Relaxed structures: CuBiO2

In CuBiO2, every Cu atom was replaced by Li or Au. Each began in the structure of CuBiO2, and the atoms and the lattice relaxed within its symmetry.

CuBiO2 (P63/mmc), unstable to distortion according to a learned potential, relaxed in r2SCAN (VASP):
{"group": "P6_3/mmc", "cell": {"a": 3.718, "c": 11.539}, "sites": [["Bi", "2a", 0, 0, 0], ["Cu", "2c", "1/3", "2/3", 0.25], ["O", "4f", "1/3", "2/3", 0.0932]]}

CuBiO2 (P63/mmc), unstable to distortion according to a learned potential, relaxed in LDA+U (GPAW):
{"group": "P6_3/mmc", "cell": {"a": 3.654, "c": 11.44}, "sites": [["Bi", "2a", 0, 0, 0], ["Cu", "2c", "1/3", "2/3", 0.25], ["O", "4f", "1/3", "2/3", 0.0936]]}

LiBiO2 (P63/mmc), unstable to distortion according to a learned potential, relaxed in HSE06 (VASP):
{"group": "P6_3/mmc", "cell": {"a": 3.616, "c": 11.836}, "sites": [["Bi", "2a", 0, 0, 0], ["Li", "2c", "1/3", "2/3", 0.25], ["O", "4f", "1/3", "2/3", 0.1001]]}

LiBiO2 (P63/mmc), unstable to distortion according to a learned potential, relaxed in PBEsol (VASP):
{"group": "P6_3/mmc", "cell": {"a": 3.602, "c": 11.931}, "sites": [["Bi", "2a", 0, 0, 0], ["Li", "2c", "1/3", "2/3", 0.25], ["O", "4f", "1/3", "2/3", 0.1006]]}

LiBiO2 (P63/mmc), unstable to distortion according to a learned potential, relaxed in r2SCAN (VASP):
{"group": "P6_3/mmc", "cell": {"a": 3.621, "c": 11.905}, "sites": [["Bi", "2a", 0, 0, 0], ["Li", "2c", "1/3", "2/3", 0.25], ["O", "4f", "1/3", "2/3", 0.1005]]}

LiBiO2 (P63/mmc), unstable to distortion according to a learned potential, relaxed in LDA+U (GPAW):
{"group": "P6_3/mmc", "cell": {"a": 3.572, "c": 11.85}, "sites": [["Bi", "2a", 0, 0, 0], ["Li", "2c", "1/3", "2/3", 0.25], ["O", "4f", "1/3", "2/3", 0.0997]]}

AuBiO2 (P63/mmc), unstable to distortion according to a learned potential, relaxed in PBEsol (VASP):
{"group": "P6_3/mmc", "cell": {"a": 3.725, "c": 12.137}, "sites": [["Au", "2c", "1/3", "2/3", 0.25], ["Bi", "2a", 0, 0, 0], ["O", "4f", "1/3", "2/3", 0.0853]]}

AuBiO2 (P63/mmc), unstable to distortion according to a learned potential, relaxed in LDA+U (GPAW):
{"group": "P6_3/mmc", "cell": {"a": 3.677, "c": 12.133}, "sites": [["Au", "2c", "1/3", "2/3", 0.25], ["Bi", "2a", 0, 0, 0], ["O", "4f", "1/3", "2/3", 0.0849]]}
